Relaxed structures: Mg3In2Sn3

In Mg3In2Sn3, one In atom in 8 was replaced by Al or Ga. All runs used one cell of 32 atoms, in which the atoms and the lattice relaxed.

Mg3In2Sn3 (P-1), relaxed in PBEsol (our DFT code):
{"group": "P-1", "cell": {"a": 4.258, "b": 4.592, "c": 10.201, "alpha": 102.87, "beta": 101.8, "gamma": 90.12}, "sites": [["In", "2i", 0.2509, 0.2519, 0.5032], ["Mg", "1a", 0, 0, 0], ["Mg", "2i", 0.1255, 0.6231, 0.2493], ["Sn", "1e", 0.5, 0.5, 0], ["Sn", "2i", 0.3782, 0.8808, 0.7591]]}

Mg3In2Sn3 (P-1), relaxed in BEEF-vdW (VASP):
{"group": "P-1", "cell": {"a": 4.353, "b": 4.754, "c": 10.362, "alpha": 103.17, "beta": 101.95, "gamma": 90.09}, "sites": [["In", "2i", 0.2514, 0.2524, 0.5042], ["Mg", "1a", 0, 0, 0], ["Mg", "2i", 0.123, 0.623, 0.2447], ["Sn", "1e", 0.5, 0.5, 0], ["Sn", "2i", 0.3785, 0.8797, 0.7605]]}

Mg3In2Sn3 (P-1), relaxed in r2SCAN (our DFT code) (doubtful: it relaxed to a cell whose proportions differ from the given one's by over 8%):
{"group": "P-1", "cell": {"a": 4.339, "b": 4.386, "c": 10.515, "alpha": 100.44, "beta": 101.33, "gamma": 90.06}, "sites": [["In", "2i", 0.2554, 0.2553, 0.5095], ["Mg", "1a", 0, 0, 0], ["Mg", "2i", 0.1149, 0.6121, 0.2514], ["Sn", "1e", 0.5, 0.5, 0], ["Sn", "2i", 0.396, 0.8956, 0.7649]]}

Mg3In2Sn3 (P-1), relaxed in HSE06 (our DFT code) (doubtful: this method may have relaxed the cell to another structure than the given one):
{"group": "P-1", "cell": {"a": 4.357, "b": 4.42, "c": 10.49, "alpha": 79.28, "beta": 78.4, "gamma": 89.98}, "sites": [["In", "2i", 0.252, 0.2528, 0.4957], ["Mg", "1a", 0, 0, 0], ["Mg", "2i", 0.1143, 0.614, 0.7504], ["Sn", "1e", 0.5, 0.5, 0], ["Sn", "2i", 0.3944, 0.8932, 0.2372]]}

Al substituting for In in Mg3In2Sn3 (P-1), 1 in 8, relaxed in PBEsol (our DFT code):
32
Lattice="0.009 9.074 -0.0089 -8.4826 -4.5456 0.0116 2.1135 2.2608 9.7619" pbc="T T T"
Sn -6.364 -2.275 0.015
Mg -4.248 -0.004 0.013
Sn -6.35 2.261 0.011
Mg -4.224 4.53 0.006
Sn -2.112 6.802 -0.003
Sn -2.129 0.002 2.347
Sn -6.402 -0.003 2.401
Mg -0.009 2.273 2.441
Sn -6.37 4.538 2.359
Sn -2.095 4.543 2.369
Mg 0.001 6.808 2.439
Mg -4.245 2.268 2.466
Mg -4.243 6.805 2.461
In -2.071 2.37 4.849
In -6.42 -2.178 4.864
In -4.138 -0.008 4.928
In -6.415 2.162 4.861
In -4.333 4.533 4.922
Al 0.004 4.535 4.884
In -2.066 6.696 4.851
In 0.003 9.072 4.89
Mg -6.365 -0.024 7.288
Mg -2.093 -0.018 7.339
Mg -6.379 4.516 7.334
Mg -2.108 4.521 7.282
Sn -4.233 2.246 7.413
Sn 0 2.282 7.384
Sn -4.226 6.785 7.422
Sn 0.011 6.754 7.375
Mg 2.111 2.262 9.749
Mg -6.365 2.249 9.761
Sn -0.009 4.525 9.754

Al substituting for In in Mg3In2Sn3 (P-1), 1 in 8, relaxed in BEEF-vdW (VASP):
32
Lattice="0.0086 9.4207 0.0082 -8.655 -4.7187 0.0016 2.1581 2.3655 9.8666" pbc="T T T"
Mg -4.345 -0.006 0.016
Sn -2.167 2.35 0.006
Mg -4.306 4.708 0.016
Sn -2.158 7.065 0.029
Sn -6.544 -0.003 2.411
Sn -2.169 -0.003 2.366
Mg -0.001 2.362 2.435
Sn -6.504 4.705 2.37
Sn -2.124 4.713 2.402
Mg 0.007 7.066 2.432
Mg -4.328 2.354 2.462
Mg -4.342 7.06 2.463
In -6.564 -2.227 4.907
In -6.56 2.221 4.9
In -2.093 2.493 4.902
In -2.098 6.931 4.903
In -4.198 0.002 4.979
In -4.452 4.711 4.983
Al 0.007 4.721 4.961
In 0.007 9.425 4.971
Mg -6.514 -0.009 7.383
Mg -2.125 4.718 7.383
Mg -2.136 0.007 7.462
Sn -4.324 2.355 7.489
Sn -0.002 2.388 7.494
Mg -6.506 4.715 7.466
Sn 0.013 7.044 7.481
Sn -4.3 7.067 7.509
Mg -6.497 -2.351 9.853
Sn -4.346 0.001 9.858
Sn -4.311 4.716 9.865
Mg 2.16 7.073 9.86

Al substituting for In in Mg3In2Sn3 (P-1), 1 in 8, relaxed in r2SCAN (our DFT code) (doubtful: this method may have relaxed the cell to another structure than the given one):
32
Lattice="0.0017 8.7298 -0.154 -8.6343 -4.3662 0.1382 2.0886 2.0177 10.0824" pbc="T T T"
Sn -6.484 2.198 0.018
Sn -6.463 -2.174 0.129
Sn -2.131 4.41 2.24
Sn -2.113 0.055 2.347
Sn -6.436 0.058 2.421
Sn -6.459 4.428 2.38
Mg 0.027 6.572 2.434
Mg -4.276 6.593 2.504
Mg -4.314 2.236 2.564
Mg 0.016 2.287 2.552
In -2.156 2.221 4.888
In -2.111 6.249 4.882
In -0.049 8.62 4.937
In -6.542 -2.137 5.04
In -6.604 1.897 5.049
In -4.19 -0.126 5.193
In -4.524 4.222 5.157
Al -0.051 4.172 5.369
Mg -2.291 4.18 7.52
Mg -6.513 -0.176 7.636
Mg -2.205 -0.185 7.619
Sn -0.09 2.042 7.617
Mg -6.604 4.175 7.572
Sn -0.105 6.318 7.562
Sn -4.416 6.373 7.641
Sn -4.401 2 7.741
Sn -0.074 4.197 10.01
Mg -2.23 6.39 10.024
Sn -0.064 8.581 9.978
Mg -6.541 2.021 10.125
Mg -2.227 2.032 10.099
Mg -6.541 -2.326 10.196

Al substituting for In in Mg3In2Sn3 (P-1), 1 in 8, relaxed in HSE06 (our DFT code) (doubtful: this method may have relaxed the cell to another structure than the given one):
32
Lattice="0.0066 8.7923 -0.1319 -8.6749 -4.402 0.1101 2.1188 2.058 10.0362" pbc="T T T"
Sn -6.499 -2.199 0.146
Sn -6.507 2.194 0.053
Sn -2.126 0.023 2.338
Sn -2.118 4.419 2.269
Sn -6.477 4.423 2.416
Mg 0.028 6.588 2.434
Sn -6.474 0.028 2.493
Mg -4.311 2.221 2.528
Mg 0.019 2.257 2.512
Mg -4.288 6.608 2.471
In -2.146 2.271 4.9
In -2.126 6.382 4.887
In -0.034 8.728 4.887
In -6.566 -2.14 5.058
In -4.216 -0.071 5.115
In -6.59 2.012 5.054
In -4.488 4.319 5.095
Al -0.017 4.295 5.14
Mg -6.607 4.226 7.54
Mg -2.272 4.231 7.485
Sn -0.089 6.376 7.503
Mg -6.551 -0.161 7.583
Mg -2.219 -0.172 7.575
Sn -0.086 2.065 7.553
Sn -4.424 6.431 7.648
Sn -4.409 2.026 7.712
Sn -0.053 4.243 9.941
Sn -0.043 8.655 9.896
Mg -2.212 6.447 9.989
Mg -6.555 -2.339 10.134
Mg -6.552 2.047 10.071
Mg -2.223 2.056 10.054

Ga substituting for In in Mg3In2Sn3 (P-1), 1 in 8, relaxed in PBEsol (our DFT code):
32
Lattice="0.0095 9.1585 0.0049 -8.4839 -4.5883 0.0113 2.1062 2.2974 9.6908" pbc="T T T"
Mg -4.247 -0.003 0.015
Sn -2.123 2.287 0.011
Mg -4.228 4.574 0.015
Sn -2.107 6.867 0.024
Sn -2.125 -0.008 2.35
Sn -6.387 -0.011 2.374
Mg -4.249 2.28 2.445
Mg -0.007 2.3 2.423
Sn -6.376 4.57 2.351
Sn -2.107 4.574 2.369
Mg 0.005 6.847 2.425
Mg -4.249 6.86 2.445
In -6.424 -2.201 4.826
In -6.419 2.193 4.831
In -2.078 2.382 4.83
In -2.074 6.777 4.826
In -4.161 -0.001 4.889
In -4.323 4.583 4.885
Ga -0.003 4.585 4.899
In 0.006 9.163 4.861
Mg -6.392 0 7.244
Mg -2.098 4.585 7.243
Mg -2.103 0.009 7.287
Sn -4.242 2.291 7.343
Mg -6.379 4.583 7.293
Sn 0 6.862 7.346
Sn -0.002 2.31 7.35
Sn -4.231 6.875 7.354
Mg -6.378 -2.287 9.695
Sn -4.26 0.001 9.688
Mg -6.371 2.285 9.696
Sn -4.245 4.582 9.691

Ga substituting for In in Mg3In2Sn3 (P-1), 1 in 8, relaxed in BEEF-vdW (VASP):
32
Lattice="0.0071 9.4395 0.0076 -8.6716 -4.7266 0.0044 2.1591 2.37 9.8645" pbc="T T T"
Mg -4.347 -0.004 0.014
Sn -2.171 2.356 0.012
Mg -4.32 4.719 0.015
Sn -2.159 7.079 0.027
Sn -6.53 0.001 2.39
Sn -2.17 -0.001 2.372
Mg -4.338 2.361 2.45
Mg -0.001 2.375 2.422
Sn -6.516 4.719 2.367
Sn -2.15 4.723 2.394
Mg -4.347 7.081 2.45
Mg 0.008 7.072 2.425
In -6.567 -2.26 4.896
In -6.563 2.257 4.9
In -2.115 2.462 4.901
In -2.117 6.982 4.898
In -4.242 0.003 4.98
In -4.427 4.724 4.978
Ga -0.001 4.728 5.023
In 0.008 9.444 4.965
Mg -6.527 -0.008 7.404
Mg -2.143 4.725 7.406
Mg -2.149 0.004 7.457
Sn -4.332 2.359 7.485
Sn -0.002 2.376 7.504
Mg -6.52 4.72 7.46
Sn -4.322 7.081 7.499
Sn 0.003 7.066 7.497
Mg -6.513 -2.355 9.859
Sn -4.352 0.005 9.853
Mg -6.509 2.361 9.862
Sn -4.33 4.727 9.858

Ga substituting for In in Mg3In2Sn3 (P-1), 1 in 8, relaxed in r2SCAN (our DFT code) (doubtful: it relaxed to a cell whose proportions differ from the given one's by over 8%):
32
Lattice="0.0012 8.735 -0.1563 -8.6289 -4.3685 0.1296 2.099 2.0184 10.0966" pbc="T T T"
Sn -2.161 2.189 -0.004
Sn -2.153 6.573 -0.027
Sn -6.452 4.434 2.3
Sn -2.127 4.423 2.314
Sn -6.435 0.051 2.37
Sn -2.12 0.07 2.411
Mg 0.039 6.599 2.42
Mg -4.32 2.24 2.548
Mg 0.022 2.284 2.534
Mg -4.288 6.596 2.488
In -2.142 2.198 4.932
In -2.082 6.268 4.921
In -6.545 -2.168 5.012
In -6.607 1.886 5.019
In -0.028 8.621 4.974
In -4.497 4.216 5.107
In -4.212 -0.145 5.165
Ga -0.041 4.162 5.436
Mg -2.25 4.186 7.529
Mg -6.524 -0.18 7.623
Mg -2.201 -0.177 7.609
Mg -6.58 4.182 7.554
Sn -4.397 6.367 7.582
Sn -4.392 2.003 7.68
Sn -0.079 2.023 7.719
Sn -0.091 6.361 7.664
Sn -4.38 4.216 10.039
Mg -2.215 6.401 10.039
Sn -4.365 -0.154 10.128
Mg -6.523 2.029 10.127
Mg -2.219 2.033 10.112
Mg -6.526 -2.327 10.196

Ga substituting for In in Mg3In2Sn3 (P-1), 1 in 8, relaxed in HSE06 (our DFT code) (doubtful: it relaxed to a cell whose proportions differ from the given one's by over 8%):
32
Lattice="0.001 8.784 -0.1253 -8.6843 -4.3928 0.0831 2.148 2.0635 10.06" pbc="T T T"
Sn -2.164 6.596 -0.074
Sn -6.508 -2.192 0.056
Sn -6.474 4.424 2.345
Sn -2.114 4.42 2.318
Sn -6.447 0.028 2.416
Sn -2.106 0.035 2.385
Mg 0.05 6.585 2.438
Mg -4.306 2.227 2.513
Mg 0.043 2.264 2.515
Mg -4.288 6.602 2.459
In -2.138 2.234 4.944
In -2.115 6.395 4.921
In -0.012 8.711 4.936
In -6.564 -2.16 5.018
In -6.592 2.006 5.014
In -4.243 -0.083 5.099
In -4.465 4.304 5.067
Ga -0.014 4.284 5.183
Mg -6.603 4.243 7.529
Mg -2.243 4.244 7.499
Mg -6.58 -0.147 7.564
Mg -2.22 -0.148 7.58
Sn -0.077 2.058 7.636
Sn -4.421 6.438 7.599
Sn -0.085 6.421 7.591
Sn -4.416 2.043 7.671
Sn -4.37 4.261 10.037
Sn -0.028 4.256 10.022
Mg -2.193 6.458 10.004
Mg -6.533 -2.318 10.132
Mg -6.534 2.06 10.066
Mg -2.196 2.067 10.068
